Crystal record: Dy2V12AlSn11 (P-6m2)

The starting structure is that of Zr2Mn12GaSn11 (Amm2), with Zr replaced by Dy, Mn replaced by V, and Ga replaced by Al.

VASP relaxed the atoms and the lattice in PBE, with PBE PAW potentials (Al, V_pv, Sn_d, Dy_3), a 520 eV cutoff, Gaussian smearing of 0.1 eV and 2×6×6 k-points along the computed cell's own vectors. The spins are collinear and spin–orbit coupling is left out, so no moment has an orbital part. An atom's moment is the part within a sphere round it, so the atoms' moments needn't add up to the cell's.

Computing times, on virtual CPUs of a shared Intel Xeon server
Method | k-points | Work | Runs | Total CPU time
PBE (VASP) | 2×6×6 | 1 cell of 26 atoms, relaxed | 4 | 11 h
A total includes any relaxation, mostly from another method's geometry, and further runs for band edges, spin states, other properties or references, whose cells and meshes can differ.

The 4f electrons of Dy are frozen in the core, as in Dy³⁺, so no computed moment includes theirs. By Hund's rules the free ion has 10 μB, from spin and orbit together, and a crystal's field can lower that. The PBE formation energy is against the pure elements, each relaxed by the same method, and has no fitted corrections. In a test on known compounds, such values lay typically 0.05 eV per atom from measured enthalpies, and over 0.18 in one case of ten. It doesn't show whether the crystal is stable against other compounds.

Property | Method and value
Net spin moment of the 26-atom cell, without the 4f electrons of Dy | PBE gives 0.00 μB
Formation energy | PBE gives −0.222 eV/atom
Volume | PBE gives 18.54 Å³ per atom

In PBE the state given has no atom with a moment of 0.1 μB or more, and no gap or one of under 0.1 eV. Its spins started with sizes of 2.5 μB on V. The crystal was first relaxed from a start with parallel spins, and two other patterns of signs were then tried at that geometry. Both ended with much the same moments as the first. An order that wasn't tried may lie lower. The relaxation kept the symmetry of the atoms and their starting spins. Any distortions of under 0.02 Å were then averaged out. The crystal started in the space group Amm2 and ended in P-6m2.

The crystal is hexagonal, P-6m2 (No. 187), with a = 5.488 Å, c = 18.480 Å. These and the sites are of the conventional cell, and the computed one has 26 atoms.

Element | Site | Position | Spin moment in PBE, without the 4f electrons of Dy (μB)
Al | 1c | 1/3, 2/3, 0 | 0.00
V | 6n | 0.1757, 0.3515, 0.1218 | 0.00
V | 6n | 0.1660, 0.3319, 0.3754 | 0.00
Sn | 2i | 2/3, 1/3, 0.1637 | 0.00
Sn | 2i | 2/3, 1/3, 0.3344 | 0.00
Sn | 2h | 1/3, 2/3, 0.2503 | 0.00
Sn | 2g | 0, 0, 0.2476 | 0.00
Sn | 1d | 1/3, 2/3, 1/2 | 0.00
Sn | 1a | 0, 0, 0 | 0.00
Sn | 1b | 0, 0, 1/2 | 0.00
Dy | 1e | 2/3, 1/3, 0 | 0.00
Dy | 1f | 2/3, 1/3, 1/2 | 0.00